Relaxed structures: TaVO5

In TaVO5 at 4 GPa, every O atom was replaced by S or Se. Each began in the structure of TaVO5, and the atoms and the lattice relaxed at 4 GPa within its symmetry.

TaVO5 (I4mm), at 4 GPa, relaxed in r2SCAN (VASP):
{"group": "I4mm", "cell": {"a": 5.083, "c": 8.97}, "sites": [["O", "2a", 0, 0, 0.0076], ["O", "8c", 0.242, 0.242, 0.2477], ["Ta", "2a", 0, 0, 0.8003], ["V", "2a", 0, 0, 0.2013]]}

TaVS5 (I4mm), at 4 GPa, relaxed in r2SCAN (VASP):
{"group": "I4mm", "cell": {"a": 6.274, "c": 10.401}, "sites": [["S", "2a", 0, 0, 0.005], ["S", "8c", 0.2442, 0.2442, 0.2485], ["Ta", "2a", 0, 0, 0.7929], ["V", "2a", 0, 0, 0.2082]]}

TaVSe5 (I4mm), at 4 GPa, relaxed in r2SCAN (VASP):
{"group": "I4mm", "cell": {"a": 6.617, "c": 10.729}, "sites": [["Se", "2a", 0, 0, 0.0043], ["Se", "8c", 0.2446, 0.2446, 0.2489], ["Ta", "2a", 0, 0, 0.789], ["V", "2a", 0, 0, 0.211]]}
